Relaxed structures: Ba2Au3Cu

One point defect at a time was put into Ba2Au3Cu: Cu vacancy; Ba vacancy (next to 10 Au and 2 Cu); Au vacancy (site 1 of 2). The perfect cell has 36 atoms. Its lattice was held, and the atoms relaxed.

Ba2Au3Cu (Fmmm), relaxed in r2SCAN:
{"group": "Fmmm", "cell": {"a": 8.642, "b": 9.379, "c": 16.311}, "sites": [["Au", "8i", 0, 0, 0.3252], ["Au", "16m", 0, 0.2363, 0.087], ["Ba", "8f", 0.25, 0.25, 0.25], ["Ba", "8g", 0.2457, 0, 0.5], ["Cu", "8i", 0, 0, 0.1668]]}

Ba2Au3Cu (Fmmm), relaxed in PBEsol:
{"group": "Fmmm", "cell": {"a": 8.49, "b": 9.253, "c": 16.114}, "sites": [["Au", "8i", 0, 0, 0.1741], ["Au", "16m", 0, 0.2378, 0.4134], ["Ba", "8f", 0.25, 0.25, 0.25], ["Ba", "8g", 0.2462, 0, 0], ["Cu", "8i", 0, 0, 0.333]]}

A neutral Cu vacancy in Ba2Au3Cu (Fmmm), 36-atom cell, relaxed in r2SCAN:
{"group": "Fmm2", "cell": {"a": 9.379, "b": 25.925, "c": 16.311}, "sites": [["Au", "4a", 0, 0, 0.49], ["Au", "4a", 0, 0, 0.8362], ["Au", "8c", 0, 0.1656, 0.3419], ["Au", "8c", 0, 0.1666, 0.9918], ["Au", "8d", 0.233, 0, 0.2545], ["Au", "8d", 0.2411, 0, 0.0811], ["Au", "16e", 0.236, 0.1667, 0.5798], ["Au", "16e", 0.2366, 0.1658, 0.7538], ["Ba", "8b", 0.25, 0.25, 0.4162], ["Ba", "8c", 0, 0.081, 0.6663], ["Ba", "8c", 0, 0.0834, 0.166], ["Ba", "8c", 0, 0.2486, 0.1674], ["Ba", "16e", 0.2481, 0.0819, 0.9172], ["Cu", "4a", 0, 0, 0.3337], ["Cu", "8c", 0, 0.1661, 0.4998], ["Cu", "8c", 0, 0.1662, 0.8334]]}

A neutral Cu vacancy in Ba2Au3Cu (Fmmm), 36-atom cell, relaxed in PBEsol:
{"group": "Fmm2", "cell": {"a": 9.253, "b": 25.469, "c": 16.114}, "sites": [["Au", "4a", 0, 0, 0.163], ["Au", "4a", 0, 0, 0.5089], ["Au", "8c", 0, 0.1653, 0.659], ["Au", "8c", 0, 0.1671, 0.0074], ["Au", "8d", 0.2346, 0, 0.7459], ["Au", "8d", 0.2406, 0, 0.9191], ["Au", "16e", 0.2375, 0.1667, 0.4199], ["Au", "16e", 0.238, 0.1656, 0.2466], ["Ba", "8b", 0.25, 0.25, 0.084], ["Ba", "8c", 0, 0.0808, 0.3337], ["Ba", "8c", 0, 0.0833, 0.8341], ["Ba", "8c", 0, 0.2487, 0.8325], ["Ba", "16e", 0.2479, 0.0819, 0.0827], ["Cu", "4a", 0, 0, 0.666], ["Cu", "8c", 0, 0.1661, 0.1665], ["Cu", "8c", 0, 0.1662, 0.5003]]}

A neutral Ba vacancy (next to 10 Au and 2 Cu) in Ba2Au3Cu (Fmmm), 36-atom cell, relaxed in r2SCAN:
{"group": "Fmm2", "cell": {"a": 9.379, "b": 16.311, "c": 25.925}, "sites": [["Au", "8c", 0, 0.1748, 0.6668], ["Au", "8c", 0, 0.1751, 0.0008], ["Au", "8c", 0, 0.1764, 0.3346], ["Au", "16e", 0.2358, 0.0868, 0.1663], ["Au", "16e", 0.2359, 0.0871, 0.5008], ["Au", "16e", 0.2374, 0.0867, 0.8322], ["Ba", "4a", 0, 0, 0.0784], ["Ba", "4a", 0, 0, 0.2518], ["Ba", "4a", 0, 0, 0.4155], ["Ba", "4a", 0, 0, 0.5843], ["Ba", "4a", 0, 0, 0.7505], ["Ba", "8b", 0.25, 0.25, 0.0829], ["Ba", "8b", 0.25, 0.25, 0.2509], ["Ba", "8b", 0.25, 0.25, 0.4168], ["Cu", "8c", 0, 0.1651, 0.8332], ["Cu", "8c", 0, 0.1668, 0.4998], ["Cu", "8c", 0, 0.1669, 0.1663]]}

A neutral Ba vacancy (next to 10 Au and 2 Cu) in Ba2Au3Cu (Fmmm), 36-atom cell, relaxed in PBEsol:
{"group": "Fmm2", "cell": {"a": 9.253, "b": 16.114, "c": 25.469}, "sites": [["Au", "8c", 0, 0.1739, 0.3332], ["Au", "8c", 0, 0.1743, 0.9992], ["Au", "8c", 0, 0.1753, 0.6656], ["Au", "16e", 0.2373, 0.0865, 0.8336], ["Au", "16e", 0.2377, 0.0867, 0.4993], ["Au", "16e", 0.2387, 0.0863, 0.1677], ["Ba", "4a", 0, 0, 0.2497], ["Ba", "4a", 0, 0, 0.416], ["Ba", "4a", 0, 0, 0.5844], ["Ba", "4a", 0, 0, 0.7482], ["Ba", "4a", 0, 0, 0.9209], ["Ba", "8b", 0.25, 0.25, 0.0832], ["Ba", "8b", 0.25, 0.25, 0.2491], ["Ba", "8b", 0.25, 0.25, 0.4172], ["Cu", "8c", 0, 0.1655, 0.167], ["Cu", "8c", 0, 0.1669, 0.5002], ["Cu", "8c", 0, 0.167, 0.8336]]}

A neutral Au vacancy (site 1 of 2) in Ba2Au3Cu (Fmmm), 36-atom cell, relaxed in r2SCAN:
{"group": "Fmm2", "cell": {"a": 9.379, "b": 25.925, "c": 16.311}, "sites": [["Au", "4a", 0, 0, 0.4919], ["Au", "8c", 0, 0.1659, 0.3415], ["Au", "8c", 0, 0.1662, 0.9915], ["Au", "8d", 0.238, 0, 0.254], ["Au", "8d", 0.2421, 0, 0.0792], ["Au", "16e", 0.2364, 0.1659, 0.5793], ["Au", "16e", 0.2365, 0.1666, 0.7535], ["Ba", "8b", 0.25, 0.25, 0.4168], ["Ba", "8c", 0, 0.0809, 0.667], ["Ba", "8c", 0, 0.0841, 0.1669], ["Ba", "8c", 0, 0.2487, 0.166], ["Ba", "16e", 0.2483, 0.0821, 0.9158], ["Cu", "4a", 0, 0, 0.0071], ["Cu", "4a", 0, 0, 0.3349], ["Cu", "8c", 0, 0.1655, 0.4995], ["Cu", "8c", 0, 0.1666, 0.8332]]}

A neutral Au vacancy (site 1 of 2) in Ba2Au3Cu (Fmmm), 36-atom cell, relaxed in PBEsol:
{"group": "Fmm2", "cell": {"a": 9.253, "b": 25.469, "c": 16.114}, "sites": [["Au", "4a", 0, 0, 0.5076], ["Au", "8c", 0, 0.166, 0.0077], ["Au", "8c", 0, 0.166, 0.6592], ["Au", "8d", 0.2394, 0, 0.7464], ["Au", "8d", 0.2429, 0, 0.9203], ["Au", "16e", 0.2378, 0.1657, 0.4203], ["Au", "16e", 0.238, 0.1666, 0.2469], ["Ba", "8b", 0.25, 0.25, 0.0831], ["Ba", "8c", 0, 0.081, 0.3329], ["Ba", "8c", 0, 0.0837, 0.833], ["Ba", "8c", 0, 0.2489, 0.8341], ["Ba", "16e", 0.2482, 0.0821, 0.0843], ["Cu", "4a", 0, 0, 0.6653], ["Cu", "4a", 0, 0, 0.9936], ["Cu", "8c", 0, 0.165, 0.5006], ["Cu", "8c", 0, 0.1671, 0.1667]]}
